W6IrAl (Pm-3)

The starting structure is that of Mo6RuIr (Pm-3), with Mo replaced by W and Ru replaced by Al.

The geometry is from r2SCAN (our DFT code, 500 eV cutoff) under symmetry constraints. Values from the hybrid HSE06 (our DFT code) follow a separate relaxation.

Computing times, on virtual CPUs of a shared AMD EPYC server
Method | k-points | One run
r2SCAN (our DFT code) | 8×8×8 | 38 s on 1 CPU
r2SCAN+SOC (our DFT code) | 8×8×8 | 75 s on 6 CPUs
MS-B86bl (VASP) | 8×8×8 | not given
HSE12 (our DFT code) | 7×7×7 | 35 s on 6 CPUs
HSE06 (our DFT code) | 7×7×7 | 29 s on 6 CPUs
One run is the wall time to compute the 8-atom cell from scratch, at fixed geometry with those k-points, plus any analysis of its bands, orbitals and charges, which differs between methods.

The resistivity is only the part that phonons cause in a perfect, ordered crystal, by the Boltzmann equation with harmonic phonons and no thermal expansion. In tests, half of 74 compounds measured 1.1 to 2 times r2SCAN's value, or 1.2 to 2.1 times PBEsol's, in part from their defects. A quarter measured more, carbides often several times as much, and a few about a third less than was computed. Spin-orbit coupling is left out, and can matter with Ir or W: in tests with Ta, W, Re, Ir and Pt, leaving it out put the resistivity 4 to 36% low. With a mean free path under about 3 nm a real metal's resistivity begins to saturate. That is left out, and may be why PBEsol puts titanium's and vanadium's about 25% high. Vanadium's is 60% high in r2SCAN, which makes its coupling too strong. HSE06 tends to make a metal's bands too wide and its moments too large, so a GGA is often nearer to measurement.

The crystal is cubic (Pm-3). Its primitive cell in extended XYZ format, in Å:
8
Lattice="4.9824 0 0 0 4.9824 0 0 0 4.9824" pbc="T T T"
Al 0 0 0
W 0 2.491 3.748
W 2.491 1.235 0
W 3.748 0 2.491
W 0 2.491 1.235
W 2.491 3.748 0
W 1.235 0 2.491
Ir 2.491 2.491 2.491

Property | Method and value
Formation energy (eV/atom) | r2SCAN gives −0.056, HSE06 gives −0.034
Volume per atom (Å³) | r2SCAN gives 15.46, HSE06 gives 15.35
Resistivity from phonons at 300 K (mean over directions), in μΩ cm | r2SCAN gives 103.4
Bulk modulus (GPa) | HSE06 gives 310

It has no band gap in r2SCAN, and the states at the Fermi level are mainly W d. It has none in HSE12 or HSE06 either.

At 0 K, r2SCAN finds no imaginary vibration in a supercell of 64 atoms.